Relaxed structures: InGa14Al9N15P9

A second In atom was put on Ga sites at different distances from the first, in In-doped Ga5Al3N5P3. All runs used one cell of 48 atoms, in which the atoms and the lattice relaxed.

InGa14Al9N15P9 (P31m), relaxed in r2SCAN:
{"group": "P31m", "cell": {"a": 5.909, "c": 22.694}, "sites": [["Al", "1a", 0, 0, 0.6114], ["Al", "2b", "1/3", "2/3", 0.6125], ["Al", "3c", 0, 0.333, 0.024], ["Al", "3c", 0, 0.3337, 0.2388], ["Ga", "1a", 0, 0, 0.1321], ["Ga", "1a", 0, 0, 0.8731], ["Ga", "2b", "1/3", "2/3", 0.1309], ["Ga", "2b", "1/3", "2/3", 0.3497], ["Ga", "2b", "1/3", "2/3", 0.8731], ["Ga", "3c", 0, 0.3331, 0.7617], ["Ga", "3c", 0, 0.3356, 0.5038], ["In", "1a", 0, 0, 0.3517], ["N", "1a", 0, 0, 0.0456], ["N", "1a", 0, 0, 0.2562], ["N", "1a", 0, 0, 0.5276], ["N", "1a", 0, 0, 0.7872], ["N", "2b", "1/3", "2/3", 0.0448], ["N", "2b", "1/3", "2/3", 0.2625], ["N", "2b", "1/3", "2/3", 0.5292], ["N", "2b", "1/3", "2/3", 0.7871], ["N", "3c", 0, 0.3362, 0.1556], ["P", "3c", 0, 0.3322, 0.6585], ["P", "3c", 0, 0.3332, 0.9195], ["P", "3c", 0, 0.3563, 0.4]]}

InGa14Al9N15P9 (P31m), relaxed in PBEsol:
{"group": "P31m", "cell": {"a": 5.893, "c": 22.728}, "sites": [["Al", "1a", 0, 0, 0.6109], ["Al", "2b", "1/3", "2/3", 0.6121], ["Al", "3c", 0, 0.333, 0.0245], ["Al", "3c", 0, 0.3334, 0.2388], ["Ga", "1a", 0, 0, 0.1322], ["Ga", "1a", 0, 0, 0.8729], ["Ga", "2b", "1/3", "2/3", 0.131], ["Ga", "2b", "1/3", "2/3", 0.3488], ["Ga", "2b", "1/3", "2/3", 0.8729], ["Ga", "3c", 0, 0.3331, 0.7621], ["Ga", "3c", 0, 0.3355, 0.5037], ["In", "1a", 0, 0, 0.3516], ["N", "1a", 0, 0, 0.0456], ["N", "1a", 0, 0, 0.2562], ["N", "1a", 0, 0, 0.5271], ["N", "1a", 0, 0, 0.7872], ["N", "2b", "1/3", "2/3", 0.0449], ["N", "2b", "1/3", "2/3", 0.2621], ["N", "2b", "1/3", "2/3", 0.5287], ["N", "2b", "1/3", "2/3", 0.7871], ["N", "3c", 0, 0.336, 0.1554], ["P", "3c", 0, 0.332, 0.659], ["P", "3c", 0, 0.3333, 0.9201], ["P", "3c", 0, 0.3576, 0.4001]]}

In2Ga13Al9N15P9 (P31m), close pair, relaxed in r2SCAN:
{"group": "P31m", "cell": {"a": 5.922, "c": 22.866}, "sites": [["Al", "1a", 0, 0, 0.6153], ["Al", "2b", "1/3", "2/3", 0.6143], ["Al", "3c", 0, 0.3328, 0.2354], ["Al", "3c", 0, 0.3336, 0.0222], ["Ga", "1a", 0, 0, 0.128], ["Ga", "1a", 0, 0, 0.3497], ["Ga", "1a", 0, 0, 0.8731], ["Ga", "2b", "1/3", "2/3", 0.1292], ["Ga", "2b", "1/3", "2/3", 0.8731], ["Ga", "3c", 0, 0.3316, 0.5073], ["Ga", "3c", 0, 0.3335, 0.7627], ["In", "2b", "1/3", "2/3", 0.3496], ["N", "1a", 0, 0, 0.0429], ["N", "1a", 0, 0, 0.2622], ["N", "1a", 0, 0, 0.5324], ["N", "1a", 0, 0, 0.7877], ["N", "2b", "1/3", "2/3", 0.0436], ["N", "2b", "1/3", "2/3", 0.2548], ["N", "2b", "1/3", "2/3", 0.5312], ["N", "2b", "1/3", "2/3", 0.7877], ["N", "3c", 0, 0.3304, 0.1531], ["P", "3c", 0, 0.3137, 0.4042], ["P", "3c", 0, 0.3335, 0.9188], ["P", "3c", 0, 0.3342, 0.6602]]}

In2Ga13Al9N15P9 (P31m), close pair, relaxed in PBEsol:
{"group": "P31m", "cell": {"a": 5.898, "c": 22.941}, "sites": [["Al", "1a", 0, 0, 0.6149], ["Al", "2b", "1/3", "2/3", 0.6138], ["Al", "3c", 0, 0.3332, 0.2352], ["Al", "3c", 0, 0.3336, 0.0231], ["Ga", "1a", 0, 0, 0.1281], ["Ga", "1a", 0, 0, 0.3475], ["Ga", "1a", 0, 0, 0.8729], ["Ga", "2b", "1/3", "2/3", 0.1293], ["Ga", "2b", "1/3", "2/3", 0.8729], ["Ga", "3c", 0, 0.3316, 0.5075], ["Ga", "3c", 0, 0.3336, 0.7631], ["In", "2b", "1/3", "2/3", 0.3489], ["N", "1a", 0, 0, 0.043], ["N", "1a", 0, 0, 0.2609], ["N", "1a", 0, 0, 0.5323], ["N", "1a", 0, 0, 0.7879], ["N", "2b", "1/3", "2/3", 0.0437], ["N", "2b", "1/3", "2/3", 0.2543], ["N", "2b", "1/3", "2/3", 0.5308], ["N", "2b", "1/3", "2/3", 0.788], ["N", "3c", 0, 0.3307, 0.1526], ["P", "3c", 0, 0.3113, 0.4043], ["P", "3c", 0, 0.3334, 0.9196], ["P", "3c", 0, 0.3345, 0.6609]]}

In2Ga13Al9N15P9 (Cm), middle pair, relaxed in r2SCAN:
{"group": "Cm", "cell": {"a": 5.936, "b": 10.281, "c": 22.759, "beta": 90.05}, "sites": [["Al", "2a", 0.3335, 0, 0.024], ["Al", "2a", 0.3347, 0, 0.2383], ["Al", "2a", 0.4902, 0.5, 0.6132], ["Al", "4b", 0.0032, 0.329, 0.6143], ["Al", "4b", 0.334, 0.3335, 0.024], ["Al", "4b", 0.3347, 0.3331, 0.2371], ["Ga", "2a", 0.0011, 0, 0.1315], ["Ga", "2a", 0.0012, 0, 0.8737], ["Ga", "2a", 0.3326, 0, 0.7611], ["Ga", "4b", 0.0007, 0.3335, 0.1303], ["Ga", "4b", 0.0039, 0.3291, 0.3479], ["Ga", "4b", 0.3311, 0.3322, 0.5048], ["Ga", "4b", 0.333, 0.3335, 0.7637], ["Ga", "4b", 0.4993, 0.1661, 0.8737], ["In", "2a", 0.3338, 0, 0.5027], ["In", "2a", 0.4907, 0.5, 0.3502], ["N", "2a", 0.0009, 0, 0.0452], ["N", "2a", 0.001, 0, 0.7881], ["N", "2a", 0.3372, 0, 0.1552], ["N", "2a", 0.4722, 0.5, 0.53], ["N", "2a", 0.499, 0.5, 0.2548], ["N", "4b", 0.0004, 0.3335, 0.0445], ["N", "4b", 0.003, 0.3316, 0.2609], ["N", "4b", 0.0121, 0.32, 0.5316], ["N", "4b", 0.3329, 0.3319, 0.1543], ["N", "4b", 0.4989, 0.166, 0.788], ["P", "2a", 0.3314, 0, 0.6561], ["P", "2a", 0.3333, 0, 0.9201], ["P", "2a", 0.356, 0, 0.3924], ["P", "4b", 0.3219, 0.3214, 0.4004], ["P", "4b", 0.333, 0.3339, 0.6616], ["P", "4b", 0.3335, 0.3334, 0.9196]]}

In2Ga13Al9N15P9 (Cm), middle pair, relaxed in PBEsol:
{"group": "Cm", "cell": {"a": 5.921, "b": 10.253, "c": 22.782, "beta": 90.04}, "sites": [["Al", "2a", 0.3428, 0, 0.3873], ["Al", "2a", 0.499, 0.5, 0.7615], ["Al", "2a", 0.4998, 0.5, 0.9755], ["Al", "4b", 0.3301, 0.3292, 0.386], ["Al", "4b", 0.4987, 0.1667, 0.7629], ["Al", "4b", 0.4993, 0.1665, 0.9755], ["Ga", "2a", 0.0004, 0, 0.2385], ["Ga", "2a", 0.332, 0, 0.1264], ["Ga", "2a", 0.3321, 0, 0.8684], ["Ga", "4b", 0, 0.3335, 0.2359], ["Ga", "4b", 0.002, 0.3322, 0.4953], ["Ga", "4b", 0.3295, 0.3287, 0.6529], ["Ga", "4b", 0.3327, 0.3335, 0.8696], ["Ga", "4b", 0.3338, 0.3339, 0.1264], ["In", "2a", 0.3438, 0, 0.6498], ["In", "2a", 0.4991, 0.5, 0.4978], ["N", "2a", 0.3321, 0, 0.2119], ["N", "2a", 0.3324, 0, 0.9547], ["N", "2a", 0.3346, 0, 0.7452], ["N", "2a", 0.3601, 0, 0.4706], ["N", "2a", 0.4964, 0.5, 0.8449], ["N", "4b", 0.0005, 0.332, 0.8459], ["N", "4b", 0.3213, 0.3204, 0.4689], ["N", "4b", 0.3306, 0.3316, 0.7394], ["N", "4b", 0.3329, 0.3335, 0.9554], ["N", "4b", 0.3341, 0.334, 0.212], ["P", "2a", 0.0022, 0, 0.3433], ["P", "2a", 0.477, 0.5, 0.6078], ["P", "2a", 0.4999, 0.5, 0.0794], ["P", "4b", 0.0002, 0.334, 0.338], ["P", "4b", 0.0126, 0.3207, 0.5994], ["P", "4b", 0.4998, 0.1666, 0.0799]]}

In2Ga13Al9N15P9 (P31m), far pair, relaxed in r2SCAN:
{"group": "P31m", "cell": {"a": 5.936, "c": 22.771}, "sites": [["Al", "1a", 0, 0, 0.6116], ["Al", "2b", "1/3", "2/3", 0.6124], ["Al", "3c", 0, 0.3337, 0.0218], ["Al", "3c", 0, 0.3443, 0.2405], ["Ga", "1a", 0, 0, 0.8721], ["Ga", "2b", "1/3", "2/3", 0.1305], ["Ga", "2b", "1/3", "2/3", 0.3523], ["Ga", "2b", "1/3", "2/3", 0.8715], ["Ga", "3c", 0, 0.3329, 0.7609], ["Ga", "3c", 0, 0.3346, 0.5043], ["In", "1a", 0, 0, 0.1365], ["In", "1a", 0, 0, 0.3502], ["N", "1a", 0, 0, 0.0408], ["N", "1a", 0, 0, 0.2543], ["N", "1a", 0, 0, 0.5283], ["N", "1a", 0, 0, 0.7863], ["N", "2b", "1/3", "2/3", 0.044], ["N", "2b", "1/3", "2/3", 0.2657], ["N", "2b", "1/3", "2/3", 0.5293], ["N", "2b", "1/3", "2/3", 0.7859], ["N", "3c", 0, 0.3647, 0.1582], ["P", "3c", 0, 0.3325, 0.6579], ["P", "3c", 0, 0.3343, 0.9177], ["P", "3c", 0, 0.3517, 0.4009]]}

In2Ga13Al9N15P9 (P31m), far pair, relaxed in PBEsol:
{"group": "P31m", "cell": {"a": 5.92, "c": 22.798}, "sites": [["Al", "1a", 0, 0, 0.6111], ["Al", "2b", "1/3", "2/3", 0.6121], ["Al", "3c", 0, 0.3339, 0.0223], ["Al", "3c", 0, 0.343, 0.2407], ["Ga", "1a", 0, 0, 0.8721], ["Ga", "2b", "1/3", "2/3", 0.1306], ["Ga", "2b", "1/3", "2/3", 0.3516], ["Ga", "2b", "1/3", "2/3", 0.8713], ["Ga", "3c", 0, 0.3328, 0.7612], ["Ga", "3c", 0, 0.3347, 0.5042], ["In", "1a", 0, 0, 0.1361], ["In", "1a", 0, 0, 0.3503], ["N", "1a", 0, 0, 0.0407], ["N", "1a", 0, 0, 0.2545], ["N", "1a", 0, 0, 0.5277], ["N", "1a", 0, 0, 0.7864], ["N", "2b", "1/3", "2/3", 0.044], ["N", "2b", "1/3", "2/3", 0.2654], ["N", "2b", "1/3", "2/3", 0.5289], ["N", "2b", "1/3", "2/3", 0.7858], ["N", "3c", 0, 0.3638, 0.158], ["P", "3c", 0, 0.3322, 0.6584], ["P", "3c", 0, 0.3345, 0.9181], ["P", "3c", 0, 0.3526, 0.401]]}
